Relaxed structures: Sr2GeN2

Films of Sr2GeN2 with (110) faces were cut to different thicknesses. Each has the bulk's composition, and bare surfaces. The in-plane lattice was held at the bulk's, and all atoms relaxed.

Sr2GeN2 (Cmce), relaxed in r2SCAN:
{"group": "Cmce", "cell": {"a": 5.43, "b": 11.366, "c": 12.187}, "sites": [["Ge", "8f", 0, 0.2398, 0.6797], ["N", "8f", 0, 0.0795, 0.6412], ["N", "8f", 0, 0.1604, 0.0598], ["Sr", "8f", 0, 0.0481, 0.8578], ["Sr", "8f", 0, 0.1439, 0.4409]]}

Sr2GeN2 (Cmce), relaxed in PBEsol:
{"group": "Cmce", "cell": {"a": 5.357, "b": 11.329, "c": 12.068}, "sites": [["Ge", "8f", 0, 0.2396, 0.3188], ["N", "8f", 0, 0.0783, 0.3585], ["N", "8f", 0, 0.16, 0.9406], ["Sr", "8f", 0, 0.0477, 0.1418], ["Sr", "8f", 0, 0.1442, 0.5583]]}

Sr2GeN2 (Cmce), relaxed in r2SCAN+rVV10:
{"group": "Cmce", "cell": {"a": 5.402, "b": 11.325, "c": 12.131}, "sites": [["Ge", "8f", 0, 0.24, 0.68], ["N", "8f", 0, 0.0792, 0.6414], ["N", "8f", 0, 0.1603, 0.0592], ["Sr", "8f", 0, 0.0483, 0.8582], ["Sr", "8f", 0, 0.1436, 0.4404]]}

The (110) surface of Sr2GeN2 (Cmce), 4.8 Å film, relaxed in r2SCAN:
20
Lattice="12.1892 0 0 0 6.2995 0 0 0 17.3815" pbc="T T F"
Sr 7.811 6.053 6.379
N 10.346 0.079 6.675
Sr 0.566 0.515 6.974
N 5.768 1.024 6.953
Ge 4.238 1.942 7.279
Ge 10.071 1.722 7.386
N 11.632 2.375 8.171
Sr 10.382 4.623 8.465
N 7.752 4.937 8.608
Sr 6.965 2.496 8.656
Sr 5.224 5.499 8.726
N 4.437 3.057 8.774
Sr 1.807 3.371 8.916
N 0.557 5.62 9.21
Ge 2.118 6.272 9.996
Ge 7.951 6.052 10.102
N 6.421 0.67 10.428
Sr 11.623 1.18 10.408
N 1.843 1.616 10.707
Sr 4.378 1.941 11.003

The (110) surface of Sr2GeN2 (Cmce), 4.8 Å film, relaxed in PBEsol:
20
Lattice="12.0685 0 0 0 6.2659 0 0 0 17.3815" pbc="T T F"
Sr 7.725 5.999 6.393
N 10.233 0.063 6.687
Sr 0.542 0.528 6.981
N 5.709 1.003 6.971
Ge 4.169 1.906 7.318
Ge 9.939 1.687 7.454
N 11.523 2.357 8.197
Sr 10.285 4.589 8.463
Sr 6.884 2.484 8.643
N 7.677 4.897 8.588
Sr 5.184 5.468 8.738
N 4.391 3.055 8.794
Sr 1.783 3.363 8.919
N 0.546 5.595 9.184
Ge 2.13 6.265 9.928
Ge 7.9 6.046 10.064
N 6.359 0.683 10.411
Sr 11.526 1.158 10.401
N 1.835 1.623 10.694
Sr 4.343 1.953 10.989

The (110) surface of Sr2GeN2 (Cmce), 7.3 Å film, relaxed in r2SCAN:
30
Lattice="12.1892 0 0 0 6.2995 0 0 0 19.8029" pbc="T T F"
Sr 7.74 5.77 6.663
N 10.16 0.046 6.81
Sr 0.397 0.435 6.864
N 5.664 0.648 7.22
Ge 10.003 1.795 7.301
Ge 4.12 1.586 7.449
N 11.657 2.476 7.82
Sr 6.819 2.512 8.343
Sr 1.843 3.428 8.436
N 4.401 3.09 8.544
Sr 10.451 4.585 8.719
N 7.768 4.89 9.12
N 0.721 5.693 9.168
Sr 5.281 5.444 9.363
Ge 2.169 0.388 9.764
Ge 8.263 0.156 10.039
Sr 11.375 1.4 10.44
N 6.816 1.15 10.635
N 1.674 1.953 10.683
Sr 4.357 2.259 11.084
N 10.496 3.753 11.259
Sr 7.938 3.415 11.367
Sr 0.725 4.331 11.46
N 5.562 4.367 11.983
Ge 10.214 5.257 12.354
Ge 3.909 5.048 12.502
N 11.759 6.195 12.583
Sr 6.491 0.109 12.939
N 4.065 0.498 12.993
Sr 1.645 1.073 13.14

The (110) surface of Sr2GeN2 (Cmce), 7.3 Å film, relaxed in PBEsol:
30
Lattice="12.0685 0 0 0 6.2659 0 0 0 19.8029" pbc="T T F"
Sr 7.655 5.7 6.703
N 10.06 0.006 6.833
Sr 0.393 0.432 6.897
N 5.603 0.605 7.258
Ge 9.881 1.744 7.377
Ge 4.049 1.529 7.533
N 11.548 2.443 7.859
Sr 6.744 2.469 8.355
Sr 1.819 3.411 8.462
N 4.355 3.068 8.578
Sr 10.355 4.546 8.723
N 7.701 4.838 9.115
N 0.721 5.658 9.168
Sr 5.247 5.395 9.382
Ge 2.178 0.394 9.765
Ge 8.213 0.147 10.038
Sr 11.281 1.412 10.421
N 6.755 1.149 10.635
N 1.667 1.968 10.688
Sr 4.321 2.261 11.08
N 10.389 3.739 11.225
Sr 7.854 3.396 11.341
Sr 0.71 4.338 11.448
N 5.514 4.364 11.944
Ge 10.083 5.278 12.27
Ge 3.847 5.062 12.426
N 11.637 6.202 12.545
Sr 6.427 0.109 12.906
N 4.026 0.535 12.969
Sr 1.621 1.107 13.1

The (110) surface of Sr2GeN2 (Cmce), 9.7 Å film, relaxed in r2SCAN:
40
Lattice="12.1892 0 0 0 6.2995 0 0 0 22.2243" pbc="T T F"
Sr 7.888 5.846 6.576
N 10.355 6.283 6.848
Sr 0.59 0.402 6.995
N 5.754 0.719 7.039
Ge 4.196 1.652 7.259
Ge 10.141 1.735 7.306
N 11.751 2.429 7.93
Sr 6.901 2.561 8.203
N 4.454 3.109 8.426
Sr 1.886 3.42 8.562
Sr 10.513 4.551 8.768
N 7.847 4.91 8.998
Sr 5.352 5.51 9.18
N 0.779 5.648 9.389
Ge 8.294 0.161 9.961
Ge 2.228 0.345 9.99
N 6.84 1.189 10.416
Sr 11.505 1.381 10.382
N 1.741 1.99 10.763
Sr 4.399 2.304 10.865
Sr 7.79 3.388 11.36
N 10.448 3.702 11.461
Sr 0.684 4.311 11.842
N 5.349 4.503 11.809
Ge 9.961 5.348 12.234
Ge 3.895 5.531 12.263
N 11.41 0.044 12.835
Sr 6.837 0.182 13.044
N 4.342 0.782 13.226
Sr 1.677 1.141 13.456
Sr 10.304 2.272 13.662
N 7.735 2.583 13.799
Sr 5.288 3.131 14.021
N 0.438 3.263 14.294
Ge 2.048 3.957 14.918
Ge 7.994 4.041 14.965
N 6.435 4.973 15.185
Sr 11.6 5.29 15.229
N 1.834 5.708 15.376
Sr 4.301 6.146 15.649

The (110) surface of Sr2GeN2 (Cmce), 9.7 Å film, relaxed in PBEsol:
40
Lattice="12.0685 0 0 0 6.2659 0 0 0 22.2243" pbc="T T F"
Sr 7.791 5.762 6.627
N 10.239 6.193 6.89
Sr 0.564 0.385 7.042
N 5.682 0.663 7.09
Ge 4.115 1.583 7.345
Ge 9.999 1.667 7.407
N 11.626 2.382 7.984
Sr 6.808 2.514 8.22
N 4.396 3.076 8.47
Sr 1.852 3.387 8.589
Sr 10.406 4.495 8.797
N 7.768 4.851 9.01
Sr 5.305 5.456 9.225
N 0.769 5.603 9.398
Ge 8.229 0.15 9.964
Ge 2.226 0.339 9.999
N 6.766 1.18 10.421
Sr 11.402 1.359 10.407
N 1.728 1.99 10.775
Sr 4.356 2.296 10.887
Sr 7.713 3.366 11.337
N 10.34 3.672 11.449
Sr 0.667 4.303 11.817
N 5.302 4.482 11.803
Ge 9.842 5.323 12.226
Ge 3.839 5.512 12.26
N 11.3 0.059 12.826
Sr 6.763 0.206 12.999
N 4.3 0.81 13.214
Sr 1.663 1.167 13.427
Sr 10.217 2.275 13.636
N 7.673 2.586 13.754
Sr 5.26 3.148 14.004
N 0.443 3.28 14.24
Ge 2.07 3.995 14.817
Ge 7.954 4.079 14.88
N 6.386 4.999 15.134
Sr 11.505 5.277 15.182
N 1.83 5.734 15.334
Sr 4.277 6.166 15.597

The (110) surface of Sr2GeN2 (Cmce), 9.7 Å film, relaxed in r2SCAN+rVV10:
40
Lattice="12.1335 0 0 0 6.2733 0 0 0 22.2243" pbc="T T F"
Sr 7.852 5.796 6.583
N 10.31 6.247 6.858
Sr 0.6 0.393 7.004
N 5.725 0.699 7.053
Ge 4.17 1.631 7.279
Ge 10.093 1.721 7.322
N 11.704 2.415 7.94
Sr 6.879 2.541 8.209
N 4.436 3.093 8.436
Sr 1.878 3.406 8.571
Sr 10.471 4.53 8.779
N 7.817 4.88 9.01
Sr 5.327 5.481 9.193
N 0.772 5.622 9.399
Ge 8.264 0.159 9.968
Ge 2.222 0.34 10
N 6.805 1.18 10.422
Sr 11.447 1.377 10.385
N 1.735 1.987 10.771
Sr 4.383 2.293 10.872
Sr 7.75 3.375 11.353
N 10.399 3.682 11.454
Sr 0.687 4.291 11.839
N 5.328 4.488 11.803
Ge 9.911 5.328 12.224
Ge 3.87 5.51 12.256
N 11.361 0.047 12.826
Sr 6.807 0.188 13.032
N 4.316 0.789 13.214
Sr 1.663 1.139 13.446
Sr 10.256 2.262 13.653
N 7.697 2.576 13.788
Sr 5.255 3.127 14.015
N 0.43 3.253 14.284
Ge 2.041 3.947 14.902
Ge 7.963 4.037 14.946
N 6.408 4.969 15.172
Sr 11.533 5.276 15.221
N 1.824 5.695 15.366
Sr 4.282 6.145 15.641
